Relaxed structures: MgTi2O5

In MgTi2O5, one Ti atom in 12 was replaced by V or Zr. All runs used one cell of 48 atoms, in which the atoms and the lattice relaxed.

V substituting for Ti in MgTi2O5 (Cmcm), 1 in 12, spin-polarized, relaxed in HSE06:
48
Lattice="5.5734 -4.8394 -0.002 -5.5734 -4.8394 -0.002 0 -0.0041 -10.0041" pbc="T T T"
O 0.004 -6.651 -9.38
Ti 1.858 -6.125 -9.368
O -1.862 -1.812 -9.378
O 1.858 -1.812 -9.396
Ti -1.858 -6.132 -9.332
Ti 0 -1.292 -9.33
O -0.001 -9.24 -8.885
O -1.856 -4.401 -8.883
O 1.858 -4.398 -8.894
Mg -0.011 -7.799 -7.509
O -1.866 -6.934 -7.505
O 1.858 -6.937 -7.496
Mg -1.847 -2.959 -7.507
Mg 1.858 -2.968 -7.494
O 0.008 -2.094 -7.503
O 0.03 -9.236 -6.126
O -1.888 -4.396 -6.124
O 1.858 -4.416 -6.131
Ti -1.869 -6.133 -5.662
Ti 1.858 -6.141 -5.738
Ti 0.011 -1.294 -5.66
O -0.009 -6.637 -5.623
O -1.849 -1.798 -5.621
O 1.858 -1.845 -5.594
O -1.856 -7.878 -4.379
O 1.858 -7.824 -4.378
O -0.002 -3.039 -4.377
Ti -0.01 -8.385 -4.342
V 1.858 -3.582 -4.301
Ti -1.848 -3.545 -4.34
O -1.859 -5.28 -3.88
O 1.858 -5.213 -3.853
O 0.001 -0.441 -3.878
O 0.003 -7.585 -2.497
Mg -1.859 -6.734 -2.512
Mg 1.858 -6.741 -2.508
O -1.861 -2.746 -2.495
O 1.858 -2.744 -2.513
Mg 0.001 -1.894 -2.51
O -1.854 -5.289 -1.127
O 1.858 -5.286 -1.134
O -0.004 -0.449 -1.125
Ti -0.001 -8.396 -0.682
Ti -1.856 -3.557 -0.68
Ti 1.858 -3.54 -0.679
O -1.858 -7.875 -0.622
O 1.858 -7.877 -0.623
O 0 -3.036 -0.62

V substituting for Ti in MgTi2O5 (Cmcm), 1 in 12, spin-polarized, relaxed in PBEsol:
48
Lattice="5.5845 -4.8429 -0.0024 -5.5845 -4.8429 -0.0024 0 -0.0048 -9.9936" pbc="T T T"
O 0.004 -6.652 -9.372
Ti 1.861 -6.131 -9.364
O -1.866 -1.809 -9.369
O 1.861 -1.81 -9.389
Ti -1.862 -6.136 -9.328
Ti 0.001 -1.294 -9.325
O -0.001 -9.242 -8.868
O -1.861 -4.399 -8.866
O 1.861 -4.398 -8.877
Mg -0.011 -7.784 -7.502
O -1.871 -6.936 -7.498
O 1.861 -6.936 -7.488
Mg 1.861 -2.956 -7.485
Mg -1.851 -2.941 -7.5
O 0.01 -2.093 -7.496
O 0.036 -9.24 -6.133
O -1.898 -4.397 -6.131
O 1.861 -4.411 -6.119
Ti 1.861 -6.151 -5.718
Ti -1.874 -6.134 -5.654
Ti 0.012 -1.291 -5.652
O -0.013 -6.638 -5.614
O -1.848 -1.795 -5.611
O 1.861 -1.849 -5.582
O -1.87 -7.905 -4.378
O 1.861 -7.83 -4.377
O 0.008 -3.062 -4.376
Ti -0.015 -8.389 -4.341
V 1.861 -3.581 -4.307
Ti -1.846 -3.546 -4.339
O -1.863 -5.292 -3.87
O 0.002 -0.449 -3.868
O 1.861 -5.22 -3.839
O 0.002 -7.593 -2.496
Mg -1.863 -6.756 -2.508
Mg 1.861 -6.764 -2.507
O -1.863 -2.75 -2.494
O 1.861 -2.756 -2.518
Mg 0.001 -1.913 -2.506
O -1.858 -5.296 -1.134
O 1.861 -5.292 -1.145
O -0.004 -0.453 -1.132
Ti -0.002 -8.4 -0.676
Ti -1.86 -3.557 -0.674
Ti 1.861 -3.541 -0.674
O -1.861 -7.882 -0.62
O 1.861 -7.883 -0.621
O 0 -3.039 -0.618

V substituting for Ti in MgTi2O5 (Cmcm), 1 in 12, spin-polarized, relaxed in r2SCAN:
48
Lattice="5.5926 -4.8502 -0.0024 -5.5926 -4.8502 -0.0024 0 -0.0049 -10.0149" pbc="T T T"
O 0.004 -6.663 -9.386
Ti 1.864 -6.139 -9.377
O -1.868 -1.813 -9.384
O 1.864 -1.814 -9.403
Ti -1.864 -6.147 -9.341
Ti 0 -1.296 -9.338
O -0.001 -9.257 -8.888
O -1.863 -4.407 -8.886
O 1.864 -4.404 -8.896
Mg -0.011 -7.808 -7.518
O -1.873 -6.961 -7.514
O 1.864 -6.964 -7.505
Mg -1.854 -2.958 -7.516
Mg 1.864 -2.969 -7.502
O 0.009 -2.111 -7.511
O 0.034 -9.253 -6.143
O -1.898 -4.403 -6.14
O 1.864 -4.421 -6.142
Ti 1.864 -6.158 -5.743
Ti -1.876 -6.146 -5.671
Ti 0.012 -1.296 -5.668
O -0.011 -6.65 -5.633
O 1.864 -1.851 -5.601
O -1.854 -1.799 -5.631
O -1.865 -7.904 -4.38
O 1.864 -7.844 -4.38
O 0 -3.054 -4.377
Ti -0.012 -8.403 -4.345
Ti -1.852 -3.552 -4.343
V 1.864 -3.589 -4.308
O -1.866 -5.298 -3.878
O 1.864 -5.231 -3.852
O 0.001 -0.448 -3.876
O 0.003 -7.59 -2.501
Mg -1.865 -6.756 -2.515
Mg 1.864 -6.763 -2.512
O -1.868 -2.74 -2.499
O 1.864 -2.741 -2.517
Mg 0.001 -1.906 -2.512
O -1.86 -5.305 -1.136
O 1.864 -5.301 -1.144
O -0.004 -0.454 -1.133
Ti -0.001 -8.414 -0.684
Ti -1.863 -3.564 -0.682
Ti 1.864 -3.546 -0.683
O -1.864 -7.895 -0.627
O 1.864 -7.896 -0.627
O 0 -3.044 -0.625

Zr substituting for Ti in MgTi2O5 (Cmcm), 1 in 12, relaxed in r2SCAN:
48
Lattice="5.6226 -4.8914 -0.0169 -5.6226 -4.8914 -0.0169 0 -0.0349 -10.0532" pbc="T T T"
O -0.005 -6.744 -9.454
Ti -1.873 -6.217 -9.396
Ti 1.874 -6.232 -9.395
O -1.869 -1.852 -9.437
O 1.874 -1.857 -9.428
Ti -0.001 -1.325 -9.38
O 0.004 -9.365 -8.944
O -1.878 -4.473 -8.927
O 1.874 -4.477 -8.935
Mg -0.004 -7.898 -7.578
O 1.874 -7.079 -7.607
O -1.874 -7.037 -7.567
Mg -1.871 -3.006 -7.561
Mg 1.874 -2.996 -7.57
O 0 -2.146 -7.55
O -0.042 -9.351 -6.192
O -1.832 -4.459 -6.176
O 1.874 -4.512 -6.249
Ti 1.874 -6.238 -5.754
O 0.011 -6.744 -5.728
Ti -1.84 -6.203 -5.743
O -1.885 -1.852 -5.711
O 1.874 -1.824 -5.694
Ti -0.034 -1.311 -5.726
O 1.874 -8.056 -4.47
Ti 0.028 -8.509 -4.379
O -1.795 -7.904 -4.404
Ti -1.902 -3.617 -4.362
O -0.079 -3.012 -4.387
Zr 1.874 -3.592 -4.338
O 1.874 -5.52 -3.955
O -1.855 -5.357 -3.916
O -0.019 -0.466 -3.899
O 0.026 -7.686 -2.524
Mg -1.831 -6.783 -2.506
Mg 1.874 -6.834 -2.495
O -1.9 -2.795 -2.508
Mg -0.044 -1.892 -2.489
O 1.874 -2.693 -2.436
O 1.874 -5.323 -1.16
O -1.86 -5.334 -1.139
O -0.014 -0.443 -1.123
Ti -0.002 -8.479 -0.689
Ti -1.872 -3.587 -0.672
Ti 1.874 -3.585 -0.656
O -1.866 -7.952 -0.638
O 1.874 -7.945 -0.625
O -0.009 -3.061 -0.621
